Monoclinic Mg2OsRuS8 from first principles

This crystal was derived from MgRuO4 (P2/c) by replacing 50% of the Ru by Os in an ordered pattern, then replacing O by S.

How was it computed?
Our DFT code relaxed the cell in r2SCAN, with our DFT code's soft PAW datasets, plane waves to 500 eV, Gaussian smearing of 0.1 eV. A copy was also relaxed with PBEsol (our DFT code) and the machine-learned potential MACE-MPA-0.

Computing times, on virtual CPUs of a shared AMD EPYC server
Method | k-points | One run
r2SCAN (our DFT code) | 6×5×5 | 2.4 min on 1 CPU
PBEsol (our DFT code) | 6×5×5 | 77 s on 1 CPU
mTASK (VASP) | 6×5×5 | not given
HSE06 (our DFT code) | 6×5×5 | 94 s on 6 CPUs
MACE-MPA-0 | n/a | under 1 s on 1 CPU
One run is the wall time to compute the 12-atom cell from scratch, at fixed geometry with those k-points, plus any analysis of its bands, orbitals and charges, which differs between methods.

The cell's proportions changed by 31% as it relaxed. The formation energy's elemental references include the S8 molecule.

Where are the atoms?
The crystal is monoclinic (P2). Its primitive cell in extended XYZ format, in Å:
12
Lattice="4.8543 0 0.1434 0 7.5459 0 -0.0126 0 6.1768" pbc="T T T"
S 0.896 1.096 0.946
S 3.93 6.439 5.378
S 3.952 1.096 2.286
S 0.906 6.439 4.03
S 1.182 3.119 3.554
S 3.652 4.437 2.765
S 3.654 3.119 5.854
S 1.196 4.437 0.467
Mg -0.009 1.239 4.633
Mg -0.003 6.309 1.544
Os 2.418 4.724 4.704
Ru 2.424 2.822 1.616

What is known of its stability?
At 0 K, r2SCAN finds no imaginary vibration at the zone centre, though MACE-MPA-0 finds it unstable, with imaginary vibration at the zone centre (down to 43i cm⁻¹).

What does the calculation predict?
Formation energy (eV/atom): r2SCAN gives −0.597, PBEsol gives −0.538, MACE-MPA-0 gives −0.416
Volume per atom (Å³): r2SCAN gives 18.86, PBEsol gives 18.29, MACE-MPA-0 gives 19.82
Bulk modulus (GPa): PBEsol gives 75
Shear modulus (GPa): PBEsol gives 38
Debye temperature from elasticity (K): PBEsol gives 367

It has no band gap in r2SCAN.